Relaxed structures: CoCuSi4

Films of CoCuSi4 with (11-20) faces were cut to different thicknesses. Each has the bulk's composition, and bare surfaces. Indices refer to the conventional cell of the ordered crystal (R-3m). On the cubic axes of the simpler crystal in which Co and Cu aren't told apart, (11-20) is of the type {110}. The in-plane lattice was held at the bulk's, and all atoms relaxed.

CoCuSi4 (R-3m), relaxed in PBEsol (VASP):
{"group": "R-3m", "cell": {"a": 3.845, "c": 18.786}, "sites": [["Co", "3a", 0, 0, 0], ["Cu", "3b", 0, 0, 0.5], ["Si", "6c", 0, 0, 0.1208], ["Si", "6c", 0, 0, 0.3702]]}

The (11-20) surface of CoCuSi4 (R-3m), 5.8 Å film, relaxed in PBEsol (VASP):
18
Lattice="6.6438 0 0 -2.2251 6.2768 0 0 0 16.8449" pbc="T T F"
Cu 3.322 0 6.448
Si 3.307 2.462 6.415
Si 1.112 3.815 6.415
Si 5.652 0.8 6.477
Si -1.233 5.476 6.477
Co -1.113 3.138 6.587
Co 0 0 8.422
Si 2.161 0.748 8.422
Si -0.087 2.323 8.422
Cu 2.209 3.138 8.422
Si 4.506 3.954 8.422
Si 2.258 5.529 8.422
Co -1.113 3.138 10.258
Cu 3.322 0 10.397
Si 5.652 0.8 10.367
Si 3.307 2.462 10.43
Si 1.112 3.815 10.43
Si -1.233 5.476 10.367

The (11-20) surface of CoCuSi4 (R-3m), 7.7 Å film, relaxed in PBEsol (VASP):
24
Lattice="6.6438 0 0 -2.2251 6.2768 0 0 0 18.7674" pbc="T T F"
Cu 3.322 0 6.356
Si 5.666 0.799 6.481
Si 3.298 2.47 6.549
Si 1.121 3.807 6.549
Si -1.247 5.478 6.481
Co -1.113 3.138 6.574
Si 2.126 0.76 8.256
Si 2.292 5.517 8.256
Si -0.103 2.323 8.403
Si 4.522 3.954 8.403
Co 0 0 8.487
Cu 2.209 3.138 8.617
Cu 3.322 0 10.15
Co -1.113 3.138 10.28
Si 5.634 0.815 10.365
Si -1.215 5.461 10.365
Si 3.405 2.379 10.511
Si 1.014 3.898 10.511
Co 0 0 12.193
Si 2.233 0.669 12.219
Si 2.185 5.608 12.219
Si -0.135 2.34 12.286
Si 4.554 3.937 12.286
Cu 2.209 3.138 12.411
